MoPtAl2 (P4/mmm)

This crystal was built from RuPtAl2 (P4/mmm) by replacing Ru by Mo.

Method
We optimised the atoms and lattice with plane-wave PBEsol in our DFT code, keeping the symmetry. For comparison we relaxed it with the machine-learned potential PET-MAD-S 1.6.

Computing times, on virtual CPUs of a shared AMD EPYC server
Method | k-points | One run
PBEsol (our DFT code) | 9×9×12 | 23 s on 1 CPU
r2SCAN (our DFT code) | 9×9×12 | 27 s on 1 CPU
mTASK (VASP) | 9×9×12 | not given
HSE06 (our DFT code) | 7×7×10 | 43 s on 2 CPUs
PET-MAD-S 1.6 | n/a | under 1 s on 1 CPU
PBEsol+DMFT (w2dynamics) | 18×14×14 | not given
One run is the wall time to compute the 4-atom cell from scratch, at fixed geometry with those k-points, plus any analysis of its bands, orbitals and charges, which differs between methods. DMFT's k-points and times are for primitive cells, which can have fewer atoms, and one run covers its bands and all the iterations of its loop.

The plasma energy is the unscreened one, from the bands' slopes on the Fermi surface, which was sampled on a fine grid of its own, and not on the k-mesh. It is not the plasmon's energy, which is shifted by transitions between bands. Among metals that have been measured, Drude fits to optical data mostly come within 10% of such values for simple and noble metals. They are up to about 40% lower for transition metals and their compounds, and lower still for strongly correlated ones. The mean over directions is a root mean square. Spin-orbit coupling can matter with Pt: in tests on metals with 5d elements, it lowered the plasma energy by 5% typically and 17% at most. The resistivity is only the part that phonons cause in a perfect, ordered crystal, by the Boltzmann equation with harmonic phonons and no thermal expansion. In tests, half of 74 compounds measured 1.1 to 2 times r2SCAN's value, or 1.2 to 2.1 times PBEsol's, in part from their defects. A quarter measured more, carbides often several times as much, and a few about a third less than was computed. Spin-orbit coupling is left out, and can matter with Pt: in tests with Ta, W, Re, Ir and Pt, leaving it out put the resistivity 4 to 36% low. The mean over directions is the inverse of the mean conductivity, and is near a polycrystal's value.

Structure
The crystal is tetragonal (P4/mmm). Its primitive cell in POSCAR format:
MoPtAl2
1.0
4.1779 0 0
0 4.1779 0
0 0 3.3104
Al Mo Pt
2 1 1
Direct
0 0.5 0.5
0.5 0 0.5
0 0 0
0.5 0.5 0

Properties
Property | Method and value
Formation energy (eV/atom) | PBEsol gives −0.570, PET-MAD-S 1.6 gives −0.611
Volume per atom (Å³) | PBEsol gives 14.45, PET-MAD-S 1.6 gives 14.67
Resistivity from phonons at 300 K (mean over directions), in μΩ cm | PBEsol gives 23.3
Drude plasma energy (mean over directions), in eV | PBEsol gives 4.69

It has no band gap in PBEsol, and the states at the Fermi level are mainly Mo d. It has none in HSE06 either. Dynamical mean-field theory (PBEsol+DMFT in w2dynamics; U = 3.2 eV and J = 0.53 eV on Mo d) describes the paramagnet at 600 K. Such results depend on U and J. The paramagnet is a Fermi liquid. It has a mass enhancement of 1.3 and no large unscreened d moment.

Stability
At 0 K, PBEsol finds no imaginary vibration in a supercell of 144 atoms, though r2SCAN in our DFT code finds an imaginary vibration in a supercell of 720 atoms, which may only come from too few k-points.